Relaxed structures: Ba2BiTaO6

In Ba2BiTaO6, every Bi atom was replaced by Fe, Ru or La. Each began in the structure of Ba2BiTaO6, and the atoms and the lattice relaxed within its symmetry.

Ba2BiTaO6 (C2/m), relaxed in PBE (VASP):
{"group": "C2/m", "cell": {"a": 10.526, "b": 6.093, "c": 6.152, "beta": 125.19}, "sites": [["Ba", "4i", 0.2486, 0, 0.2421], ["Bi", "2c", 0, 0, 0.5], ["O", "4i", 0.2282, 0.5, 0.2984], ["O", "8j", 0.0385, 0.2677, 0.8115], ["Ta", "2b", 0, 0.5, 0]]}

Ba2FeTaO6 (Fm-3m), spin-polarized, relaxed in PBE (VASP):
{"group": "Fm-3m", "cell": {"a": 8.183}, "sites": [["Ba", "8c", 0.25, 0.25, 0.25], ["Fe", "4a", 0, 0, 0], ["O", "24e", 0, 0, 0.254], ["Ta", "4b", 0, 0, 0.5]]}

Ba2RuTaO6 (Fm-3m), spin-polarized, relaxed in PBE (VASP):
{"group": "Fm-3m", "cell": {"a": 8.157}, "sites": [["Ba", "8c", 0.25, 0.25, 0.25], ["O", "24e", 0, 0, 0.2536], ["Ru", "4a", 0, 0, 0], ["Ta", "4b", 0, 0, 0.5]]}

Ba2RuTaO6 (Fm-3m), spin-polarized, relaxed in PBEsol (SIESTA):
{"group": "Fm-3m", "cell": {"a": 8.062}, "sites": [["Ba", "8c", 0.25, 0.25, 0.25], ["O", "24e", 0, 0, 0.2531], ["Ru", "4a", 0, 0, 0], ["Ta", "4b", 0, 0, 0.5]]}

Ba2LaTaO6 (C2/m), relaxed in PBE (VASP):
{"group": "C2/m", "cell": {"a": 10.58, "b": 6.131, "c": 6.193, "beta": 125.07}, "sites": [["Ba", "4i", 0.2478, 0, 0.2398], ["La", "2c", 0, 0, 0.5], ["O", "4i", 0.2267, 0.5, 0.3007], ["O", "8j", 0.0409, 0.2683, 0.8153], ["Ta", "2b", 0, 0.5, 0]]}
